Relaxed structures: Be3ZnO4

Films of Be3ZnO4 with (100) faces were cut to different thicknesses. Each has the bulk's composition, and bare surfaces. The in-plane lattice was held at the bulk's, and all atoms relaxed.

Be3ZnO4 (I-42m), relaxed in HSE06:
{"group": "I-42m", "cell": {"a": 4.019, "c": 7.83}, "sites": [["Be", "2b", 0, 0, 0.5], ["Be", "4d", 0, 0.5, 0.25], ["O", "8i", 0.2206, 0.2206, 0.6371], ["Zn", "2a", 0, 0, 0]]}

Be3ZnO4 (I-42m), relaxed in r2SCAN+D3(BJ)-ATM:
{"group": "I-42m", "cell": {"a": 4.013, "c": 7.818}, "sites": [["Be", "2b", 0, 0, 0.5], ["Be", "4d", 0, 0.5, 0.25], ["O", "8i", 0.2208, 0.2208, 0.637], ["Zn", "2a", 0, 0, 0]]}

The (100) surface of Be3ZnO4 (I-42m), 4.0 Å film, relaxed in HSE06 (doubtful: the cells may differ in a second way, such as a distortion that only some of them made, so their differences needn't come from the stated change):
16
Lattice="7.826 0 0 0 4.0192 0 0 0 16.7849" pbc="T T F"
Be 0 2.01 6.226
O 6.642 1.168 6.284
O 1.184 2.851 6.284
Zn 3.913 2.01 7.159
Be 6.237 0.572 7.587
Be 1.589 3.447 7.587
O 1.174 0.727 8.411
O 5.087 1.282 8.374
O 2.739 2.737 8.374
O 6.652 3.292 8.411
Be 2.324 1.437 9.198
Be 5.502 2.582 9.198
Zn 0 0 9.626
O 2.729 0.841 10.501
O 5.097 3.178 10.501
Be 3.913 0 10.559

The (100) surface of Be3ZnO4 (I-42m), 4.0 Å film, relaxed in PBEsol:
16
Lattice="7.8435 0 0 0 4.0196 0 0 0 16.7849" pbc="T T F"
O 6.65 1.154 6.477
O 1.193 2.865 6.477
Be 0 2.01 6.875
Zn 3.922 2.01 7.239
Be 6.153 0.346 7.602
Be 1.691 3.674 7.602
O 1.062 0.978 8.31
O 6.782 3.042 8.31
O 4.984 1.032 8.475
O 2.86 2.988 8.475
Be 2.231 1.664 9.183
Be 5.612 2.355 9.183
Zn 0 0 9.546
Be 3.922 0 9.91
O 2.729 0.855 10.307
O 5.115 3.164 10.307

The (100) surface of Be3ZnO4 (I-42m), 4.0 Å film, relaxed in r2SCAN (doubtful: the cells may differ in a second way, such as a distortion that only some of them made, so their differences needn't come from the stated change):
16
Lattice="7.8388 0 0 0 4.0214 0 0 0 16.7849" pbc="T T F"
Be 0 2.011 6.249
O 6.655 1.159 6.293
O 1.184 2.862 6.293
Zn 3.919 2.011 7.182
Be 6.234 0.546 7.584
Be 1.604 3.475 7.584
O 1.168 0.758 8.397
O 5.087 1.253 8.388
O 2.751 2.769 8.388
O 6.671 3.264 8.397
Be 2.315 1.465 9.201
Be 5.524 2.557 9.201
Zn 0 0 9.603
Be 3.919 0 10.535
O 2.736 0.852 10.492
O 5.103 3.17 10.492

The (100) surface of Be3ZnO4 (I-42m), 4.0 Å film, relaxed in r2SCAN+D3(BJ)-ATM (doubtful: the cells may differ in a second way, such as a distortion that only some of them made, so their differences needn't come from the stated change):
16
Lattice="7.816 0 0 0 4.015 0 0 0 16.7849" pbc="T T F"
O 6.628 1.159 6.298
Be 0 2.008 6.268
O 1.188 2.856 6.298
Zn 3.908 2.008 7.181
Be 6.213 0.538 7.587
Be 1.603 3.478 7.587
O 1.157 0.768 8.391
O 5.065 1.24 8.394
O 2.751 2.775 8.394
O 6.659 3.247 8.391
Be 2.305 1.47 9.198
Be 5.511 2.545 9.198
Zn 0 0 9.604
Be 3.908 0 10.517
O 2.72 0.848 10.487
O 5.097 3.167 10.487

The (100) surface of Be3ZnO4 (I-42m), 6.0 Å film, relaxed in HSE06:
24
Lattice="7.826 0 0 0 4.0192 0 0 0 18.7947" pbc="T T F"
O 6.676 1.08 6.556
O 1.15 2.939 6.556
Be 0 2.01 6.899
Zn 3.913 2.01 7.274
Be 6.109 0.227 7.602
Be 1.717 3.792 7.602
O 1.232 1.06 8.347
O 6.594 2.96 8.347
O 4.871 0.904 8.444
O 2.955 3.115 8.444
Zn 0 0 9.397
Be 3.913 0 9.397
Be 1.994 2.01 9.397
Be 5.832 2.01 9.397
O 2.955 0.904 10.35
O 6.594 1.06 10.448
O 1.232 2.96 10.448
O 4.871 3.115 10.35
Be 1.717 0.227 11.193
Be 6.109 3.792 11.193
Zn 3.913 2.01 11.52
Be 0 2.01 11.896
O 1.15 1.08 12.238
O 6.676 2.939 12.238

The (100) surface of Be3ZnO4 (I-42m), 6.0 Å film, relaxed in PBEsol:
24
Lattice="7.8435 0 0 0 4.0196 0 0 0 18.7947" pbc="T T F"
O 6.711 1.065 6.563
O 1.133 2.954 6.563
Be 0 2.01 7.018
Zn 3.922 2.01 7.274
Be 6.119 0.204 7.594
Be 1.725 3.815 7.594
O 1.192 1.087 8.331
O 6.652 2.932 8.331
O 4.898 0.902 8.46
O 2.946 3.118 8.46
Zn 0 0 9.397
Be 3.922 0 9.397
Be 1.99 2.01 9.397
Be 5.853 2.01 9.397
O 2.946 0.902 10.335
O 4.898 3.118 10.335
O 6.652 1.087 10.464
O 1.192 2.932 10.464
Be 1.725 0.204 11.201
Be 6.119 3.815 11.201
Zn 3.922 2.01 11.521
Be 0 2.01 11.777
O 1.133 1.065 12.232
O 6.711 2.954 12.232

The (100) surface of Be3ZnO4 (I-42m), 6.0 Å film, relaxed in r2SCAN:
24
Lattice="7.8388 0 0 0 4.0214 0 0 0 18.7947" pbc="T T F"
O 6.699 1.069 6.56
O 1.14 2.953 6.56
Be 0 2.011 6.943
Zn 3.919 2.011 7.272
Be 6.112 0.214 7.596
Be 1.727 3.807 7.596
O 1.217 1.07 8.342
O 6.622 2.951 8.342
O 4.885 0.904 8.451
O 2.954 3.117 8.451
Zn 0 0 9.397
Be 3.919 0 9.397
Be 1.995 2.011 9.397
Be 5.844 2.011 9.397
O 2.954 0.904 10.344
O 4.885 3.117 10.344
O 6.622 1.07 10.452
O 1.217 2.951 10.452
Be 1.727 0.214 11.199
Be 6.112 3.807 11.199
Zn 3.919 2.011 11.522
Be 0 2.011 11.852
O 1.14 1.069 12.234
O 6.699 2.953 12.234

The (100) surface of Be3ZnO4 (I-42m), 6.0 Å film, relaxed in r2SCAN+D3(BJ)-ATM:
24
Lattice="7.816 0 0 0 4.015 0 0 0 18.7947" pbc="T T F"
O 6.675 1.068 6.562
O 1.141 2.947 6.562
Be 0 2.008 6.96
Zn 3.908 2.008 7.269
Be 6.093 0.212 7.597
Be 1.723 3.803 7.597
O 1.208 1.072 8.34
O 6.608 2.943 8.34
O 4.872 0.904 8.454
O 2.944 3.111 8.454
Zn 0 0 9.397
Be 3.908 0 9.397
Be 1.99 2.008 9.397
Be 5.826 2.008 9.397
O 2.944 0.904 10.34
O 4.872 3.111 10.34
O 6.608 1.072 10.455
O 1.208 2.943 10.455
Be 1.723 0.212 11.197
Be 6.093 3.803 11.197
Zn 3.908 2.008 11.526
Be 0 2.008 11.835
O 1.141 1.068 12.233
O 6.675 2.947 12.233

The (100) surface of Be3ZnO4 (I-42m), 8.0 Å film, relaxed in HSE06:
32
Lattice="7.826 0 0 0 4.0192 0 0 0 20.8045" pbc="T T F"
O 6.633 1.12 6.522
O 1.193 2.899 6.522
Be 0 2.01 6.832
Zn 3.913 2.01 7.281
Be 6.093 0.284 7.598
Be 1.733 3.735 7.598
O 1.224 1.012 8.296
O 6.602 3.007 8.296
O 4.881 0.95 8.493
O 2.945 3.069 8.493
Zn 0 0 9.362
Be 3.913 0 9.435
Be 1.973 1.881 9.405
Be 5.853 2.138 9.405
O 2.843 0.826 10.346
O 4.983 3.193 10.346
O 6.756 1.184 10.458
O 1.07 2.835 10.458
Be 5.886 0.129 11.399
Be 0 2.01 11.369
Zn 3.913 2.01 11.442
Be 1.94 3.89 11.399
O 0.968 1.06 12.312
O 6.858 2.96 12.312
O 5.137 0.997 12.508
O 2.689 3.022 12.508
Be 2.18 1.726 13.206
Be 5.646 2.293 13.206
Zn 0 0 13.523
Be 3.913 0 13.973
O 2.72 0.89 14.282
O 5.106 3.13 14.282

The (100) surface of Be3ZnO4 (I-42m), 8.0 Å film, relaxed in PBEsol:
32
Lattice="7.8435 0 0 0 4.0196 0 0 0 20.8045" pbc="T T F"
O 6.674 1.095 6.542
O 1.17 2.925 6.542
Be 0 2.01 6.979
Zn 3.922 2.01 7.28
Be 6.103 0.242 7.593
Be 1.741 3.777 7.593
O 1.18 1.058 8.289
O 6.663 2.962 8.289
O 4.902 0.936 8.502
O 2.941 3.083 8.502
Zn 0 0 9.366
Be 3.922 0 9.437
Be 1.976 1.917 9.4
Be 5.868 2.102 9.4
O 2.845 0.845 10.334
O 4.999 3.175 10.334
O 6.766 1.165 10.47
O 1.077 2.854 10.47
Be 5.897 0.092 11.404
Be 0 2.01 11.368
Zn 3.922 2.01 11.439
Be 1.946 3.927 11.404
O 0.98 1.073 12.302
O 6.863 2.946 12.302
O 5.102 0.952 12.515
O 2.742 3.068 12.515
Be 2.181 1.767 13.212
Be 5.663 2.252 13.212
Zn 0 0 13.525
Be 3.922 0 13.826
O 2.752 0.915 14.263
O 5.092 3.104 14.263

The (100) surface of Be3ZnO4 (I-42m), 8.0 Å film, relaxed in r2SCAN:
32
Lattice="7.8388 0 0 0 4.0214 0 0 0 20.8045" pbc="T T F"
O 6.658 1.104 6.531
O 1.181 2.918 6.531
Be 0 2.011 6.886
Zn 3.919 2.011 7.281
Be 6.095 0.263 7.593
Be 1.744 3.759 7.593
O 1.21 1.031 8.295
O 6.629 2.991 8.295
O 4.893 0.945 8.497
O 2.946 3.076 8.497
Zn 0 0 9.359
Be 3.919 0 9.437
Be 1.976 1.897 9.404
Be 5.863 2.124 9.404
O 2.847 0.836 10.343
O 4.991 3.186 10.343
O 6.767 1.175 10.461
O 1.072 2.846 10.461
Be 5.896 0.113 11.401
Be 0 2.011 11.367
Zn 3.919 2.011 11.445
Be 1.943 3.908 11.401
O 0.973 1.065 12.307
O 6.865 2.956 12.307
O 5.129 0.98 12.51
O 2.71 3.042 12.51
Be 2.176 1.748 13.211
Be 5.663 2.273 13.211
Zn 0 0 13.523
Be 3.919 0 13.919
O 2.739 0.907 14.274
O 5.1 3.114 14.274

The (100) surface of Be3ZnO4 (I-42m), 8.0 Å film, relaxed in r2SCAN+D3(BJ)-ATM:
32
Lattice="7.816 0 0 0 4.015 0 0 0 20.8045" pbc="T T F"
O 6.635 1.103 6.536
O 1.181 2.913 6.536
Be 0 2.008 6.909
Zn 3.908 2.008 7.278
Be 6.076 0.259 7.598
Be 1.74 3.756 7.598
O 1.199 1.034 8.295
O 6.617 2.981 8.295
O 4.878 0.944 8.502
O 2.938 3.071 8.502
Zn 0 0 9.365
Be 3.908 0 9.438
Be 1.971 1.898 9.404
Be 5.845 2.117 9.404
O 2.837 0.835 10.342
O 4.979 3.18 10.342
O 6.745 1.173 10.463
O 1.071 2.842 10.463
Be 5.879 0.109 11.401
Be 0 2.008 11.366
Zn 3.908 2.008 11.439
Be 1.937 3.906 11.401
O 0.97 1.064 12.303
O 6.846 2.951 12.303
O 5.107 0.973 12.509
O 2.709 3.042 12.509
Be 2.168 1.748 13.207
Be 5.648 2.267 13.207
Zn 0 0 13.527
Be 3.908 0 13.895
O 2.727 0.905 14.268
O 5.089 3.11 14.268

The (100) surface of Be3ZnO4 (I-42m), 10.0 Å film, relaxed in HSE06:
40
Lattice="7.826 0 0 0 4.0192 0 0 0 22.8143" pbc="T T F"
O 6.648 1.106 6.527
O 1.178 2.913 6.527
Be 0 2.01 6.877
Zn 3.913 2.01 7.285
Be 6.112 0.256 7.589
Be 1.714 3.763 7.589
O 1.195 1.038 8.302
O 6.631 2.981 8.302
O 4.894 0.934 8.475
O 2.932 3.086 8.475
Zn 0 0 9.383
Be 3.913 0 9.406
Be 1.964 1.918 9.4
Be 5.862 2.101 9.4
O 2.855 0.859 10.302
O 4.971 3.16 10.302
O 6.741 1.137 10.504
O 1.085 2.882 10.504
Be 1.958 0 11.407
Be 5.868 0 11.407
Be 0 2.01 11.407
Zn 3.913 2.01 11.407
O 1.085 1.137 12.31
O 6.741 2.882 12.31
O 4.971 0.859 12.513
O 2.855 3.16 12.513
Zn 0 0 13.432
Be 3.913 0 13.408
Be 5.862 1.918 13.415
Be 1.964 2.101 13.415
O 2.932 0.934 14.339
O 4.894 3.086 14.339
O 6.631 1.038 14.512
O 1.195 2.981 14.512
Be 1.714 0.256 15.225
Be 6.112 3.763 15.225
Zn 3.913 2.01 15.53
Be 0 2.01 15.938
O 1.178 1.106 16.287
O 6.648 2.913 16.287

The (100) surface of Be3ZnO4 (I-42m), 10.0 Å film, relaxed in PBEsol:
40
Lattice="7.8435 0 0 0 4.0196 0 0 0 22.8143" pbc="T T F"
O 6.687 1.083 6.544
O 1.157 2.936 6.544
Be 0 2.01 7.001
Zn 3.922 2.01 7.283
Be 6.117 0.224 7.587
Be 1.727 3.796 7.587
O 1.163 1.075 8.296
O 6.681 2.944 8.296
O 4.913 0.925 8.489
O 2.931 3.094 8.489
Zn 0 0 9.379
Be 3.922 0 9.413
Be 1.967 1.944 9.4
Be 5.877 2.076 9.4
O 2.855 0.867 10.301
O 4.989 3.153 10.301
O 6.76 1.131 10.506
O 1.084 2.889 10.506
Be 1.957 0 11.407
Be 5.886 0 11.407
Be 0 2.01 11.407
Zn 3.922 2.01 11.407
O 1.084 1.131 12.308
O 6.76 2.889 12.308
O 4.989 0.867 12.513
O 2.855 3.153 12.513
Zn 0 0 13.435
Be 3.922 0 13.401
Be 5.877 1.944 13.415
Be 1.967 2.076 13.415
O 2.931 0.925 14.325
O 4.913 3.094 14.325
O 6.681 1.075 14.518
O 1.163 2.944 14.518
Be 1.727 0.224 15.227
Be 6.117 3.796 15.227
Zn 3.922 2.01 15.532
Be 0 2.01 15.814
O 1.157 1.083 16.271
O 6.687 2.936 16.271

The (100) surface of Be3ZnO4 (I-42m), 10.0 Å film, relaxed in r2SCAN:
40
Lattice="7.8388 0 0 0 4.0214 0 0 0 22.8143" pbc="T T F"
O 6.673 1.091 6.534
O 1.166 2.931 6.534
Be 0 2.011 6.924
Zn 3.919 2.011 7.283
Be 6.113 0.238 7.585
Be 1.726 3.783 7.585
O 1.184 1.053 8.3
O 6.655 2.968 8.3
O 4.905 0.931 8.481
O 2.934 3.09 8.481
Zn 0 0 9.378
Be 3.919 0 9.409
Be 1.967 1.93 9.4
Be 5.872 2.091 9.4
O 2.858 0.864 10.302
O 4.981 3.158 10.302
O 6.755 1.134 10.504
O 1.084 2.887 10.504
Be 1.959 0 11.407
Be 5.88 0 11.407
Be 0 2.011 11.407
Zn 3.919 2.011 11.407
O 1.084 1.134 12.311
O 6.755 2.887 12.311
O 4.981 0.864 12.512
O 2.858 3.158 12.512
Zn 0 0 13.437
Be 3.919 0 13.406
Be 5.872 1.93 13.415
Be 1.967 2.091 13.415
O 2.934 0.931 14.333
O 4.905 3.09 14.333
O 6.655 1.053 14.515
O 1.184 2.968 14.515
Be 1.726 0.238 15.23
Be 6.113 3.783 15.23
Zn 3.919 2.011 15.531
Be 0 2.011 15.89
O 1.166 1.091 16.28
O 6.673 2.931 16.28

The (100) surface of Be3ZnO4 (I-42m), 10.0 Å film, relaxed in r2SCAN+D3(BJ)-ATM:
40
Lattice="7.816 0 0 0 4.015 0 0 0 22.8143" pbc="T T F"
O 6.65 1.089 6.541
O 1.166 2.926 6.541
Be 0 2.008 6.946
Zn 3.908 2.008 7.282
Be 6.093 0.236 7.592
Be 1.723 3.779 7.592
O 1.175 1.056 8.303
O 6.641 2.959 8.303
O 4.89 0.93 8.488
O 2.926 3.085 8.488
Zn 0 0 9.383
Be 3.908 0 9.413
Be 1.962 1.93 9.403
Be 5.854 2.085 9.403
O 2.848 0.862 10.304
O 4.968 3.153 10.304
O 6.735 1.132 10.506
O 1.081 2.883 10.506
Be 1.953 0 11.407
Be 5.863 0 11.407
Be 0 2.008 11.407
Zn 3.908 2.008 11.407
O 1.081 1.132 12.308
O 6.735 2.883 12.308
O 4.968 0.862 12.51
O 2.848 3.153 12.51
Zn 0 0 13.431
Be 3.908 0 13.401
Be 5.854 1.93 13.412
Be 1.962 2.085 13.412
O 2.926 0.93 14.326
O 4.89 3.085 14.326
O 6.641 1.056 14.512
O 1.175 2.959 14.512
Be 1.723 0.236 15.223
Be 6.093 3.779 15.223
Zn 3.908 2.008 15.532
Be 0 2.008 15.868
O 1.166 1.089 16.273
O 6.65 2.926 16.273
